Relaxed structures: Co3NiGeSi3

In Co3NiGeSi3, one Ge atom in 4 was replaced by Cu or Ga. All runs used one cell of 32 atoms, in which the atoms and the lattice relaxed.

Cu substituting for Ge in Co3NiGeSi3 (R3), 1 in 4, relaxed in PBEsol:
{"group": "R3", "cell": {"a": 12.486, "c": 7.782}, "sites": [["Co", "9b", 0.0077, 0.6332, 0.3828], ["Co", "9b", 0.0123, 0.135, 0.3907], ["Co", "9b", 0.0353, 0.2107, 0.72], ["Co", "9b", 0.1717, 0.4588, 0.7143], ["Cu", "3a", 0, 0, 0.1536], ["Ge", "9b", 0.0008, 0.502, 0.1588], ["Ni", "3a", 0, 0, 0.8434], ["Ni", "9b", 0.1665, 0.3339, 0.1849], ["Si", "9b", 0.0512, 0.8589, 0.9528], ["Si", "9b", 0.0537, 0.3553, 0.946], ["Si", "9b", 0.1351, 0.1144, 0.6121], ["Si", "9b", 0.1537, 0.6975, 0.9387]]}

Ga substituting for Ge in Co3NiGeSi3 (R3), 1 in 4, relaxed in PBEsol:
{"group": "R3", "cell": {"a": 12.524, "c": 7.773}, "sites": [["Co", "9b", 0.0101, 0.6322, 0.3844], ["Co", "9b", 0.011, 0.1331, 0.3867], ["Co", "9b", 0.035, 0.2116, 0.7184], ["Co", "9b", 0.1751, 0.4625, 0.7163], ["Ga", "3a", 0, 0, 0.1575], ["Ge", "9b", 0.0004, 0.5006, 0.1581], ["Ni", "3a", 0, 0, 0.8489], ["Ni", "9b", 0.0001, 0.5001, 0.8506], ["Si", "9b", 0.0524, 0.8551, 0.9475], ["Si", "9b", 0.053, 0.3543, 0.9458], ["Si", "9b", 0.1346, 0.1139, 0.6124], ["Si", "9b", 0.1482, 0.699, 0.9444]]}
